Relaxed structures: Ga2O3

Biaxial strain was applied to Ga2O3 in the (001) plane. Positive strain is tensile. The atoms and the rest of the lattice relaxed, so that the only stress is the imposed one.

Ga2O3 (C2/m), +1% biaxial strain in the (001) plane, relaxed in PBE (VASP):
{"group": "C2/m", "cell": {"a": 12.593, "b": 3.119, "c": 5.853, "beta": 103.82}, "sites": [["Ga", "4i", 0.0881, 0, 0.7923], ["Ga", "4i", 0.1585, 0.5, 0.3135], ["O", "4i", 0.0036, 0.5, 0.7419], ["O", "4i", 0.1615, 0, 0.1085], ["O", "4i", 0.1742, 0, 0.5657]]}

Ga2O3 (C2/m), +2% biaxial strain in the (001) plane, relaxed in PBE (VASP):
{"group": "C2/m", "cell": {"a": 12.718, "b": 3.149, "c": 5.829, "beta": 104.03}, "sites": [["Ga", "4i", 0.0868, 0, 0.7902], ["Ga", "4i", 0.1581, 0.5, 0.3132], ["O", "4i", 0.0036, 0.5, 0.7409], ["O", "4i", 0.1596, 0, 0.1086], ["O", "4i", 0.1747, 0, 0.5671]]}

Ga2O3 (C2/m), +3% biaxial strain in the (001) plane, relaxed in PBE (VASP):
{"group": "C2/m", "cell": {"a": 12.843, "b": 3.18, "c": 5.807, "beta": 104.25}, "sites": [["Ga", "4i", 0.0857, 0, 0.7885], ["Ga", "4i", 0.1577, 0.5, 0.3132], ["O", "4i", 0.0036, 0.5, 0.7403], ["O", "4i", 0.1578, 0, 0.109], ["O", "4i", 0.1751, 0, 0.5685]]}

Ga2O3 (C2/m), +3% biaxial strain in the (001) plane, other dimensions held, relaxed in PBE (VASP):
{"group": "C2/m", "cell": {"a": 12.843, "b": 3.18, "c": 5.893, "beta": 104.07}, "sites": [["Ga", "4i", 0.0868, 0, 0.791], ["Ga", "4i", 0.1573, 0.5, 0.3141], ["O", "4i", 0.0046, 0.5, 0.7405], ["O", "4i", 0.1569, 0, 0.1101], ["O", "4i", 0.1752, 0, 0.569]]}
